Relaxed structures from a DFT study of Se on O's site in TiO2 (P42/mnm)

They can include metastable forms and reference structures, such as a clean host or a free molecule. Learned potentials proposed many of the starting structures, and made any amorphous part.

A periodic cell (O127SeTi64, charge +6), relaxed in r2SCAN:
192
Lattice="-9.1927 -9.1927 0 9.1927 -9.1927 0 0 -9.1927 11.8124" pbc="T T T"
O 1.395 -12.381 0.007
O 7.736 -10.615 0.014
Ti 4.594 -9.183 0.004
O 6.072 -7.82 0.033
O -5.857 -6.045 0.025
O 3.187 -5.978 0.003
O 1.358 -3.163 0.006
O -3.418 -7.651 0.126
O -0.577 -17.206 1.38
Se 1.049 -16.445 1.37
O -8.256 -9.99 1.436
Ti -2.383 -15.957 1.469
O 0.839 -14.786 1.512
O -3.714 -14.668 1.469
O -5.51 -12.886 1.472
O -0.862 -12.89 1.478
O 3.69 -12.836 1.477
Ti 6.798 -11.562 1.508
Ti -6.872 -11.516 1.461
Ti -2.261 -11.498 1.47
Ti 2.255 -11.428 1.476
O -3.656 -10.101 1.476
O 0.889 -10.065 1.475
O 5.479 -10.114 1.474
O -5.604 -8.497 1.465
O -0.935 -8.302 1.475
O 3.707 -8.271 1.469
Ti -2.098 -6.851 1.475
Ti 2.273 -6.893 1.454
Ti -4.95 -6.797 1.473
O 0.877 -5.483 1.471
O -3.67 -5.391 1.467
O -0.95 -3.699 1.472
O -3.418 -7.647 2.818
O -3.128 -17.009 2.901
O 3.369 -15.214 2.924
O -7.832 -12.353 2.938
O -3.201 -12.392 2.949
O 1.385 -12.373 2.946
O 7.784 -10.579 2.904
Ti 4.6 -9.167 2.938
O 1.382 -7.782 2.942
O 3.191 -5.979 2.928
Ti 0.007 -4.562 2.945
O 1.313 -16.944 2.967
O -1.396 -15.156 2.962
Ti -4.608 -13.784 2.967
Ti 4.549 -13.582 3.032
O 5.988 -12.348 2.998
O -5.986 -10.639 2.97
O -1.384 -10.608 2.952
O 3.19 -10.568 2.962
Ti -4.599 -9.336 2.998
Ti -0.019 -9.191 2.978
O -1.403 -5.995 2.982
Ti -0.003 -18.605 3.081
Ti -0.051 -13.68 3.068
O -0.887 -17.523 4.404
O 3.665 -17.502 4.409
Ti -2.232 -16.117 4.409
O -3.699 -14.694 4.411
O 0.951 -14.646 4.409
O 5.496 -14.61 4.439
O -5.502 -12.903 4.426
O 8.283 -12.86 4.423
Ti -2.334 -11.497 4.405
Ti 2.267 -11.417 4.434
O -3.67 -10.071 4.444
O 0.881 -10.059 4.434
O 5.514 -10.071 4.424
O -0.964 -8.292 4.403
O 3.713 -8.267 4.412
Ti 2.306 -6.868 4.364
Ti -2.407 -6.839 4.444
O 0.897 -5.47 4.415
O 0.922 -19.296 4.463
Ti 2.398 -15.999 4.493
O -0.913 -12.879 4.473
O 3.657 -12.854 4.474
Ti -6.87 -11.57 4.466
Ti 6.91 -11.438 4.53
O 1.384 -21.58 5.917
O -1.381 -19.76 5.931
Ti -4.575 -18.37 5.88
Ti 4.549 -18.357 5.938
O -3.193 -16.972 5.904
O 5.964 -16.961 5.908
O 1.415 -16.946 5.868
O -5.991 -15.181 5.891
O -1.378 -15.198 5.895
O 3.223 -15.169 5.914
O 7.764 -15.182 5.879
Ti -4.545 -13.81 5.886
Ti 9.156 -13.782 5.87
O -3.195 -12.368 5.9
O 1.384 -12.364 5.913
O 5.999 -12.352 5.916
O -5.999 -10.594 5.898
O -1.389 -10.568 5.884
O 3.191 -10.567 5.899
Ti -0.052 -9.144 5.88
O 1.382 -7.777 5.864
Ti 0.038 -18.326 5.981
Ti 0.043 -13.805 5.97
Ti 4.617 -13.738 5.96
Ti -6.914 -16.107 7.259
Ti -2.25 -11.419 7.323
O -0.9 -22.096 7.399
Ti -2.29 -20.662 7.439
Ti 2.287 -20.66 7.39
O -3.704 -19.264 7.394
O 0.9 -19.247 7.392
O -5.514 -17.477 7.365
O -0.902 -17.455 7.388
O 3.681 -17.476 7.391
Ti -2.311 -16.067 7.363
Ti 2.278 -16.098 7.434
Ti 6.889 -16.078 7.396
O -8.292 -14.7 7.359
O -3.679 -14.656 7.372
O 0.898 -14.691 7.405
O 5.507 -14.67 7.387
O -5.491 -12.868 7.359
O -0.904 -12.882 7.378
O 3.699 -12.874 7.397
Ti 2.286 -11.466 7.36
O -3.695 -10.068 7.373
O 0.906 -10.038 7.382
O -0.884 -8.255 7.387
Ti 0.043 -23.014 8.794
Ti -4.639 -18.353 8.817
O -5.939 -15.143 8.788
Ti -4.556 -13.681 8.789
O 1.38 -12.375 8.85
O -3.192 -12.348 8.823
Ti 0.079 -9.088 8.819
O -3.198 -21.576 8.87
O 1.397 -21.585 8.86
O -1.395 -19.773 8.866
O 3.188 -19.763 8.863
Ti 4.609 -18.374 8.874
Ti -0.064 -18.33 8.901
O -3.245 -16.953 8.857
O 1.382 -16.97 8.871
O 6.021 -16.985 8.87
O -7.745 -16.93 8.884
O -1.431 -15.181 8.884
O 3.196 -15.183 8.851
O 7.818 -15.193 8.868
Ti -0.041 -13.778 8.89
Ti 4.612 -13.815 8.862
O 3.196 -10.59 8.867
O -1.382 -10.547 8.861
Ti -6.706 -15.926 10.176
Ti -2.312 -11.463 10.223
O -0.884 -22.072 10.297
O 3.658 -22.052 10.287
Ti -2.314 -20.68 10.346
Ti 2.253 -20.619 10.324
O -3.666 -19.257 10.309
O 0.878 -19.258 10.33
O 5.498 -19.277 10.333
O 3.714 -17.459 10.343
Ti 2.305 -16.066 10.349
Ti -2.42 -16.013 10.317
O 0.896 -14.663 10.339
O 5.489 -14.698 10.344
O -3.707 -14.612 10.321
O -0.921 -12.864 10.338
O 3.686 -12.903 10.327
Ti 2.315 -11.542 10.283
O 0.947 -10.066 10.333
O 0.955 -23.928 10.416
O -5.563 -17.498 10.375
O -0.967 -17.489 10.361
O 8.399 -17.45 10.405
Ti 6.931 -16.085 10.352
Ti -0.054 -22.87 11.721
Ti 4.561 -22.761 11.741
Ti -0.111 -9.487 11.711
O -1.414 -24.307 11.799
O -3.198 -21.584 11.804
O 5.978 -21.542 11.78
O -5.966 -19.846 11.793
O -1.383 -19.8 11.808
O 3.188 -19.763 11.8
Ti -4.581 -18.527 11.767
Ti -0.011 -18.378 11.793
O 1.381 -16.975 11.803
O -1.404 -15.189 11.778
Ti 0.006 -13.755 11.809
Ti 4.577 -13.765 11.784

A periodic cell (O127SeTi64, charge +5, atomic moments summing to 0.8 μB), relaxed in r2SCAN:
192
Lattice="-9.1927 -9.1927 0 9.1927 -9.1927 0 0 -9.1927 11.8124" pbc="T T T"
O -3.184 -12.387 -0.001
O 5.99 -12.334 0.022
O -5.946 -10.65 0.005
O -1.367 -10.615 0.002
O 3.196 -10.577 0.004
Ti -4.541 -9.347 0.039
Ti -0.008 -9.19 0.022
O 1.38 -7.778 0.001
O -5.809 -6.023 0.022
O -1.394 -5.996 0.024
Ti -0.036 -13.705 0.081
Ti 4.574 -13.55 0.08
O -0.814 -17.43 1.411
O 0.972 -14.736 1.397
O -8.234 -10.01 1.416
O -5.549 -8.31 1.431
O -0.965 -8.295 1.45
Ti -2.246 -16.072 1.451
O -3.687 -14.68 1.465
O -5.506 -12.892 1.469
O -0.885 -12.898 1.503
O 3.672 -12.85 1.53
Ti -6.885 -11.505 1.496
Ti -2.298 -11.5 1.465
Ti 2.277 -11.416 1.477
O -3.647 -10.068 1.505
O 0.89 -10.058 1.48
O 5.508 -10.078 1.472
O 3.7 -8.275 1.472
Ti 2.303 -6.875 1.45
Ti -2.383 -6.834 1.495
O 0.903 -5.466 1.469
O -3.679 -5.403 1.494
O -0.916 -3.675 1.469
Ti 6.913 -11.448 1.572
Ti 2.5 -15.929 1.665
Ti 0.113 -18.328 2.928
O -3.176 -16.979 2.935
O 1.461 -16.926 2.931
O -1.375 -15.182 2.942
Ti -4.587 -13.794 2.913
O -7.816 -12.356 2.941
O -3.192 -12.379 2.94
O 1.398 -12.388 2.948
O -5.99 -10.581 2.936
O -1.381 -10.586 2.942
O 3.194 -10.569 2.95
O 7.832 -10.545 2.939
Ti 4.624 -9.175 2.924
Ti -0.048 -9.144 2.941
O -3.242 -7.754 2.944
O 1.383 -7.77 2.938
O -1.415 -5.987 2.924
O 3.202 -5.99 2.949
Ti -0.021 -4.573 2.917
O 3.273 -15.139 3.042
Ti 0.047 -13.804 3.015
Ti 4.691 -13.703 3.026
O 6.015 -12.334 2.976
Ti -4.639 -9.156 2.985
O 0.915 -19.226 4.413
O 3.68 -17.48 4.436
O -0.88 -17.446 4.401
Ti -2.292 -16.083 4.398
O -3.685 -14.665 4.408
O 0.906 -14.695 4.446
O 5.527 -14.644 4.446
O -5.497 -12.869 4.405
O -0.893 -12.901 4.408
O 3.71 -12.857 4.446
O 8.294 -12.878 4.423
Ti -6.894 -11.47 4.434
Ti -2.293 -11.46 4.372
Ti 2.292 -11.473 4.408
O -3.695 -10.071 4.41
O 0.903 -10.056 4.413
O 5.507 -10.066 4.429
O -0.9 -8.269 4.428
O 3.688 -8.28 4.414
Ti -2.292 -6.883 4.444
Ti 2.289 -6.897 4.362
O 0.909 -5.488 4.404
Ti 6.942 -11.429 4.485
Ti 2.275 -16.11 4.56
Ti -4.559 -13.745 5.827
Ti 0.04 -4.614 5.841
O 1.381 -21.549 5.885
O -1.372 -19.764 5.912
O 3.195 -19.763 5.899
Ti 4.608 -18.382 5.923
Ti -0.061 -18.323 5.893
O -3.228 -16.956 5.895
O 1.381 -16.966 5.944
O 5.989 -16.966 5.89
O -5.964 -15.173 5.887
O -1.421 -15.181 5.924
O 3.207 -15.178 5.917
Ti -0.034 -13.787 5.937
Ti 4.6 -13.768 5.931
O -3.191 -12.354 5.883
O 1.382 -12.373 5.895
O 6.006 -12.36 5.899
O -1.372 -10.577 5.877
O 3.194 -10.581 5.906
Ti 0.053 -9.157 5.881
Ti 4.555 -9.164 5.859
O 1.421 -7.758 5.928
O -1.376 -5.995 5.9
O -0.905 -22.081 7.341
O -3.648 -19.264 7.35
Ti -6.797 -16.025 7.294
O -5.532 -12.851 7.322
Ti 2.281 -11.508 7.342
Ti -2.271 -11.444 7.284
Ti -2.311 -20.695 7.399
Ti 2.245 -20.618 7.369
O 0.889 -19.245 7.364
O -5.519 -17.512 7.399
O -0.964 -17.484 7.396
O 3.699 -17.472 7.382
Ti 2.317 -16.062 7.448
Ti 6.889 -16.075 7.381
Ti -2.406 -16.028 7.356
O 0.904 -14.662 7.385
O 5.502 -14.673 7.383
O -8.234 -14.646 7.384
O -3.685 -14.602 7.36
O -0.909 -12.868 7.38
O 3.687 -12.886 7.384
O -3.679 -10.073 7.375
O 0.913 -10.063 7.389
O -0.914 -8.312 7.37
Ti -0.056 -22.924 8.745
O -1.368 -19.805 8.848
O 3.193 -19.77 8.843
Ti -4.561 -18.537 8.801
Ti -0.009 -18.38 8.818
O -7.918 -16.908 8.844
O -1.398 -15.189 8.822
O 7.809 -15.178 8.844
Ti -4.644 -13.572 8.762
O -3.205 -12.345 8.814
O 3.229 -10.639 8.837
Ti -0.111 -9.29 8.801
O -3.188 -21.578 8.852
O 1.384 -21.565 8.853
Ti 4.586 -18.377 8.861
O 1.383 -16.968 8.863
O 6.006 -16.98 8.857
O -5.8 -15.213 8.851
O 3.197 -15.175 8.874
Ti 0.02 -13.758 8.857
Ti 4.589 -13.77 8.866
O 1.368 -12.354 8.869
O -1.409 -10.607 8.876
O -3.414 -16.838 8.981
O 0.881 -23.934 10.313
O -0.854 -22.095 10.326
O 3.686 -22.038 10.33
Ti -2.235 -20.704 10.336
Ti 2.244 -20.636 10.325
O -3.624 -19.299 10.329
O 0.894 -19.255 10.331
O 5.493 -19.286 10.332
O -5.56 -17.714 10.337
O -0.93 -17.499 10.331
O 3.695 -17.475 10.333
O 8.321 -17.456 10.344
Ti 6.865 -16.06 10.328
Ti -4.958 -15.977 10.337
Ti -2.092 -16.047 10.331
O 0.887 -14.673 10.332
O 5.493 -14.676 10.329
O -3.668 -14.591 10.337
O -0.941 -12.894 10.331
O 3.69 -12.884 10.332
Ti -2.376 -11.554 10.298
Ti 2.297 -11.472 10.328
Se -7.733 -16.334 10.437
Ti 2.285 -16.088 10.355
O 0.958 -9.993 10.355
O -3.41 -16.842 11.684
O -1.392 -24.351 11.794
Ti -4.593 -22.974 11.803
O 1.393 -21.571 11.807
Ti 4.596 -18.363 11.801
O 6.016 -16.984 11.809
O 3.195 -15.178 11.805
Ti 0.021 -13.749 11.804
O 1.37 -12.353 11.797
O -1.425 -10.625 11.795
Ti -0.169 -9.366 11.8

A periodic cell (O51SeTi26), relaxed in r2SCAN:
78
Lattice="9.1927 0 -2.9531 0 4.5963 -8.8593 4.5963 9.1927 0" pbc="T T T"
Ti 6.851 7.056 -10.261
O 10.122 8.318 -10.302
O 8.298 10.075 -10.345
Ti 11.454 11.389 -10.297
O 10.115 12.865 -10.319
O 8.171 5.551 -10.089
Ti 4.689 4.631 -8.867
Se 1.273 5.586 -8.873
O 3.207 7.808 -8.858
O 6.018 10.571 -8.865
O 7.77 12.431 -8.872
O 12.362 12.37 -8.864
Ti 9.297 4.582 -8.85
O 5.979 6.041 -8.831
O 10.615 5.991 -8.82
O 7.772 7.844 -8.828
Ti 4.657 9.241 -8.815
Ti 9.138 9.243 -8.847
O 10.584 10.579 -8.838
O 5.5 3.711 -7.403
O 3.771 5.555 -7.362
Ti 11.469 6.949 -7.389
O 5.487 8.283 -7.39
O 10.084 8.297 -7.376
O 3.705 10.08 -7.378
O 8.303 10.099 -7.374
O 12.913 10.101 -7.42
Ti 11.585 11.479 -7.417
Ti 6.868 11.576 -7.381
O 8.305 5.499 -7.34
Ti 6.953 6.839 -7.322
Ti 2.386 7.05 -7.322
O 5.454 12.723 -7.187
Ti 4.542 4.587 -5.967
O 3.225 3.203 -5.917
O 7.77 3.237 -5.919
Ti 9.213 4.565 -5.899
O 6.032 5.976 -5.887
O 10.589 5.965 -5.914
O 7.803 7.802 -5.892
Ti 4.692 9.205 -5.881
Ti 9.218 9.234 -5.917
O 6.075 10.516 -5.891
O 10.548 10.639 -5.93
O 3.227 7.83 -5.814
O 12.775 10.142 -4.674
Ti 6.796 2.416 -4.508
Ti 11.436 6.833 -4.487
Ti 2.307 2.246 -4.411
O 0.893 3.653 -4.394
O 5.48 3.703 -4.411
O 10.131 3.707 -4.439
O 3.714 5.528 -4.447
O 8.317 5.477 -4.414
Ti 6.924 6.847 -4.439
O 5.52 8.254 -4.45
O 10.12 8.274 -4.45
O 8.372 10.113 -4.395
O 3.22 3.252 -3.06
O 6.298 1.214 -2.958
O 1.449 1.37 -2.99
Ti 4.572 4.73 -2.983
O 6.047 5.935 -2.98
O 7.844 7.78 -2.958
Ti 9.175 9.117 -2.952
Ti 8.135 0.292 -2.949
O 7.824 3.159 -2.947
Ti 9.193 4.572 -2.94
O 10.582 5.97 -2.945
O 12.363 7.726 -2.948
O 3.173 7.767 -2.94
Ti 4.664 9.138 -2.948
O 5.474 8.124 -1.674
O 3.842 0.976 -1.548
Ti 2.452 2.429 -1.543
O 5.452 3.683 -1.496
O 3.694 5.493 -1.47
Ti 6.864 6.951 -1.457

A periodic cell (O127SeTi64, charge +6), relaxed in r2SCAN:
192
Lattice="-9.1927 -9.1927 0 9.1927 -9.1927 0 0 -9.1927 11.8124" pbc="T T T"
Se -0.105 -16.753 0.004
O -1.201 -15.374 0.007
O 3.119 -15.255 0.008
Ti -4.591 -13.723 0.009
Ti 0.076 -13.617 0
O -3.203 -12.361 0.006
O 1.421 -12.366 0.006
O -5.926 -10.586 0.005
O -1.382 -10.583 0.007
O 3.187 -10.576 0.006
O 7.579 -10.508 0.005
Ti 0.006 -9.169 0.001
Ti 4.524 -9.177 0.006
Ti -4.572 -9.122 0.012
O -3.186 -7.769 0.005
O 1.393 -7.759 0.006
O 5.961 -7.769 0.007
O 3.204 -5.955 0.006
O -1.427 -5.938 0.004
Ti 0.016 -4.762 0.01
Ti -4.616 -4.632 0.013
O -3.232 -3.238 0.006
O 1.482 -3.195 0.005
Ti 0.127 -1.863 0.001
O -0.89 -17.41 1.379
O -8.285 -10.205 1.446
O -0.761 -3.468 1.364
O 0.905 -14.755 1.454
O -3.677 -14.66 1.466
O -5.446 -12.888 1.503
O -0.908 -12.923 1.463
O 3.681 -12.889 1.487
Ti -2.281 -11.455 1.483
Ti 2.304 -11.461 1.509
Ti 6.74 -11.452 1.515
O -3.682 -10.061 1.489
O 0.906 -10.073 1.475
O 5.43 -10.093 1.496
O -5.514 -8.268 1.471
O -0.9 -8.262 1.479
O 3.689 -8.265 1.489
Ti -2.295 -6.877 1.501
Ti 2.311 -6.878 1.467
O -3.744 -5.511 1.484
O 0.891 -5.473 1.505
Ti -2.54 -16.099 1.599
Ti -6.667 -11.467 1.553
Ti 2.484 -15.944 1.685
O 1.429 -16.993 2.898
O -1.428 -15.207 2.938
O 1.39 -12.402 2.944
O 7.771 -10.525 2.926
Ti 0.007 -9.171 2.929
O 3.22 -5.97 2.946
O -1.411 -5.913 2.927
Ti 0.077 -18.444 3.004
O -3.214 -17.017 3.001
Ti -0.018 -13.854 2.956
Ti -4.555 -13.783 3.048
Ti 4.635 -13.703 2.96
O -7.724 -12.375 2.961
O -3.187 -12.383 2.953
O 6.024 -12.399 2.978
O -5.951 -10.553 2.998
O -1.384 -10.586 2.953
O 3.175 -10.581 2.967
Ti -4.527 -9.163 2.978
Ti 4.513 -9.203 3.008
O -3.185 -7.76 2.96
O 1.405 -7.771 2.952
Ti 0.031 -4.457 2.953
O 3.233 -15.139 3.069
O 0.913 -19.275 4.42
O -0.859 -17.48 4.399
O 3.698 -17.471 4.44
O 0.883 -14.707 4.436
O 5.512 -14.667 4.435
O -5.469 -12.874 4.443
O -0.893 -12.896 4.425
O 3.71 -12.863 4.435
O 8.315 -12.833 4.429
Ti -2.286 -11.517 4.417
Ti 2.253 -11.505 4.427
O -3.681 -10.072 4.431
O 0.891 -10.084 4.435
O 5.484 -10.085 4.43
O -0.891 -8.267 4.423
O 3.691 -8.269 4.447
Ti -2.269 -6.832 4.402
Ti 2.298 -6.831 4.378
O 0.897 -5.449 4.403
Ti -2.24 -16.095 4.497
O -3.677 -14.687 4.451
Ti -6.851 -11.488 4.479
Ti 6.927 -11.42 4.469
Ti 2.266 -16.139 4.551
O -1.391 -19.756 5.92
O 3.195 -19.772 5.926
Ti -4.581 -18.363 5.924
Ti 4.605 -18.365 5.904
O -3.17 -16.973 5.924
O -6.011 -15.171 5.913
O -1.378 -15.172 5.922
O 3.185 -15.172 5.912
Ti -9.176 -13.778 5.909
Ti 0.013 -13.772 5.912
Ti 4.62 -13.783 5.871
O -7.789 -12.385 5.907
O -3.179 -12.368 5.919
O 1.406 -12.385 5.914
O 6.015 -12.368 5.905
O -1.391 -10.562 5.904
O 3.197 -10.58 5.896
Ti -0.023 -9.175 5.853
O -3.17 -7.781 5.899
O 1.383 -7.787 5.868
O -1.379 -5.979 5.901
Ti -0.03 -18.362 5.966
O 1.383 -16.98 5.953
Ti -4.584 -13.782 5.962
Ti -6.943 -16.14 7.281
Ti 6.953 -16.104 7.324
Ti 2.345 -11.49 7.339
O -0.896 -22.088 7.398
Ti -2.296 -20.698 7.412
Ti 2.248 -20.7 7.394
O -3.681 -19.263 7.395
O 0.889 -19.275 7.388
O -5.497 -17.471 7.383
O -0.893 -17.458 7.4
O 3.689 -17.462 7.378
Ti -2.269 -16.024 7.419
Ti 2.287 -16.02 7.448
O -8.313 -14.707 7.388
O -3.682 -14.669 7.389
O 5.516 -14.687 7.376
O 0.897 -14.64 7.42
O -5.485 -12.861 7.39
O 3.725 -12.875 7.382
O -0.878 -12.83 7.391
Ti -2.272 -11.418 7.353
O -3.71 -10.085 7.395
O 0.914 -10.082 7.404
O -0.859 -8.285 7.423
Ti 4.506 -18.397 8.819
O 5.976 -17.018 8.823
O -5.963 -15.137 8.754
Ti 4.638 -13.784 8.782
O -3.168 -12.401 8.845
O 3.243 -10.553 8.825
Ti 0.065 -9.259 8.817
Ti -0.051 -23.043 8.862
O -3.189 -21.574 8.871
O 1.388 -21.593 8.878
O -1.384 -19.778 8.871
O 3.171 -19.774 8.855
Ti 0.009 -18.369 8.889
Ti -4.544 -18.338 8.851
O -7.763 -16.987 8.924
O -3.186 -16.951 8.862
O 1.404 -16.962 8.873
O 3.217 -15.163 8.879
O 7.761 -15.208 8.887
O -1.411 -15.103 8.896
Ti -4.555 -13.71 8.867
Ti 0.024 -13.647 8.868
O 1.469 -12.373 8.862
O -1.422 -10.524 8.896
Ti -6.718 -15.935 10.139
Ti 6.645 -16.104 10.23
O 3.681 -22.085 10.336
Ti 2.303 -20.666 10.308
Ti -2.298 -20.628 10.346
O -3.683 -19.252 10.334
O 0.904 -19.266 10.348
O 5.429 -19.288 10.329
O -0.9 -17.456 10.344
O 3.689 -17.456 10.336
Ti -2.296 -16.071 10.323
O -3.747 -14.705 10.34
O 0.889 -14.662 10.317
O 3.747 -12.888 10.324
Ti -2.463 -11.463 10.318
Ti 2.525 -11.47 10.264
O 0.902 -23.945 10.372
O -0.909 -22.113 10.36
O -5.516 -17.459 10.352
O 8.302 -17.409 10.443
Ti 2.308 -16.065 10.36
O 5.514 -14.66 10.36
O 0.91 -10.202 10.375
O -0.761 -12.657 10.458

A periodic cell (O127SeTi64, charge +5, atomic moments summing to 0.8 μB), relaxed in r2SCAN:
192
Lattice="-9.1927 -9.1927 0 9.1927 -9.1927 0 0 -9.1927 11.8124" pbc="T T T"
Se 0.164 -17.428 -0.001
O 3.099 -15.251 0.001
O -1.419 -15.173 -0.001
Ti -4.612 -13.761 0
Ti 4.543 -13.82 -0.001
O -3.207 -12.377 0.001
O 5.95 -12.432 0
O -1.413 -10.567 0
O 7.573 -10.507 0
Ti -0.026 -9.162 -0.001
Ti -4.576 -9.117 0.003
O -3.203 -7.771 -0.001
O 1.38 -7.758 -0.001
O 3.18 -5.953 0.001
Ti 0.007 -4.789 0.006
O -0.838 -17.373 1.383
O -0.772 -3.473 1.354
Ti -2.417 -15.997 1.478
O -3.719 -14.667 1.475
O 0.892 -14.728 1.463
O -5.455 -12.879 1.491
O -0.904 -12.88 1.478
O 3.668 -12.894 1.479
Ti -2.3 -11.466 1.47
Ti 2.268 -11.482 1.463
Ti 6.736 -11.449 1.517
O -8.327 -10.269 1.483
O -3.711 -10.061 1.484
O 0.881 -10.072 1.466
O 5.421 -10.099 1.482
O -5.542 -8.259 1.463
O -0.913 -8.257 1.475
O 3.679 -8.26 1.475
Ti -2.321 -6.872 1.51
Ti 2.298 -6.892 1.472
O -3.76 -5.512 1.475
O 0.871 -5.486 1.505
Ti -6.675 -11.464 1.554
Ti 2.437 -15.929 1.674
O -3.177 -17.003 2.93
O 1.415 -16.999 2.897
O -1.424 -15.175 2.944
Ti -0.023 -13.789 2.949
Ti 4.626 -13.715 2.949
O 1.389 -12.39 2.947
O -1.41 -10.572 2.95
O 3.172 -10.568 2.943
O 7.75 -10.526 2.924
Ti -0.006 -9.178 2.921
O 1.395 -7.773 2.947
O 3.195 -5.961 2.94
O -1.43 -5.912 2.926
Ti 0.045 -18.45 3.039
Ti -4.573 -13.783 3.026
O -7.73 -12.391 2.965
O -3.203 -12.382 2.95
O 6.012 -12.401 2.97
O -5.973 -10.551 2.999
Ti 4.546 -9.166 2.989
Ti -4.562 -9.143 2.964
O -3.202 -7.757 2.962
Ti 0.016 -4.463 2.961
O 3.209 -15.135 3.057
O 0.897 -19.284 4.433
O -0.875 -17.482 4.402
O 3.682 -17.461 4.438
Ti -2.292 -16.106 4.42
O -3.701 -14.693 4.441
O 0.876 -14.696 4.434
O 5.494 -14.667 4.427
O -5.481 -12.875 4.443
O -0.905 -12.875 4.426
O 3.705 -12.859 4.425
O 8.301 -12.829 4.424
Ti -2.315 -11.494 4.407
Ti 2.287 -11.47 4.397
O -3.701 -10.065 4.424
O 0.879 -10.079 4.423
O 5.478 -10.077 4.422
O -0.906 -8.26 4.413
O 3.695 -8.254 4.429
Ti -2.275 -6.825 4.435
Ti 2.289 -6.827 4.378
O 0.881 -5.454 4.401
Ti 2.236 -16.129 4.537
Ti -6.873 -11.509 4.492
Ti 6.903 -11.426 4.477
Ti -0.039 -9.173 5.832
Ti 0.001 -22.973 5.917
O 1.4 -21.574 5.917
O 3.191 -19.763 5.922
O -1.409 -19.749 5.916
Ti -4.591 -18.351 5.92
Ti 4.599 -18.348 5.894
O -3.183 -16.971 5.909
O -6.025 -15.171 5.909
O -1.395 -15.168 5.896
O 3.17 -15.169 5.904
O 7.796 -15.168 5.914
Ti -4.601 -13.786 5.949
Ti -0.004 -13.777 5.894
Ti 4.598 -13.78 5.864
O -3.196 -12.37 5.913
O 1.4 -12.382 5.891
O 5.998 -12.37 5.899
O -1.411 -10.558 5.895
O 3.191 -10.571 5.889
O -3.183 -7.778 5.901
O 1.372 -7.789 5.858
Ti -0.04 -18.361 5.974
O 1.371 -16.978 5.95
Ti -6.966 -16.145 7.284
Ti 2.316 -11.508 7.312
Ti -2.29 -11.426 7.341
O -0.903 -22.068 7.386
Ti -2.312 -20.685 7.411
Ti 2.287 -20.659 7.407
O -3.696 -19.257 7.387
O 0.879 -19.27 7.387
O -5.509 -17.465 7.373
O -0.906 -17.452 7.396
O 3.693 -17.445 7.383
Ti 6.904 -16.102 7.388
Ti -2.273 -16.016 7.374
Ti 2.283 -16.024 7.439
O -8.318 -14.698 7.377
O -3.699 -14.669 7.384
O 5.494 -14.693 7.37
O 0.881 -14.644 7.412
O -5.489 -12.859 7.388
O 3.712 -12.877 7.369
O -0.89 -12.829 7.389
O -3.715 -10.077 7.388
O 0.896 -10.093 7.377
O -0.875 -8.286 7.405
Ti 4.546 -18.36 8.825
O -3.2 -16.951 8.848
O -5.983 -15.138 8.752
Ti 4.619 -13.786 8.785
O -3.18 -12.406 8.841
O 1.464 -12.39 8.848
O 3.224 -10.552 8.807
Ti 0.017 -9.272 8.768
Ti -0.026 -22.983 8.862
O -3.201 -21.575 8.86
O 1.389 -21.582 8.861
O -1.41 -19.766 8.864
O 3.172 -19.759 8.866
Ti -0.009 -18.375 8.888
Ti -4.56 -18.334 8.853
O -7.775 -16.993 8.911
O 1.393 -16.965 8.866
O 6.017 -17.003 8.879
O 3.194 -15.154 8.872
O 7.77 -15.175 8.867
O -1.43 -15.103 8.885
Ti -4.572 -13.72 8.862
Ti 0.018 -13.657 8.852
O -1.441 -10.526 8.883
Ti -6.756 -15.933 10.135
Ti 2.524 -11.465 10.247
O -0.904 -22.074 10.336
O 3.667 -22.087 10.331
Ti -2.305 -20.66 10.347
Ti 2.264 -20.678 10.339
O -3.711 -19.256 10.329
O 0.88 -19.265 10.344
O 5.422 -19.293 10.329
O -5.54 -17.453 10.347
O -0.913 -17.451 10.336
O 3.681 -17.451 10.336
Ti -2.319 -16.066 10.3
Ti 2.295 -16.078 10.344
Ti 6.771 -16.004 10.33
O -3.76 -14.706 10.336
O 0.871 -14.675 10.309
O 5.474 -14.668 10.337
O 3.74 -12.879 10.32
Ti -2.479 -11.481 10.321
O 0.873 -10.264 10.323
O 0.894 -23.92 10.352
O 8.356 -17.374 10.425
O -0.77 -12.652 10.462
Ti -0.017 -22.973 11.811
O 1.382 -21.578 11.811
O -5.976 -19.761 11.811
O 3.17 -19.768 11.81
Ti 4.54 -18.356 11.81
O 5.971 -16.979 11.811
O -1.445 -15.135 11.81
O 1.481 -12.414 11.811
Ti 0.105 -11.119 11.799
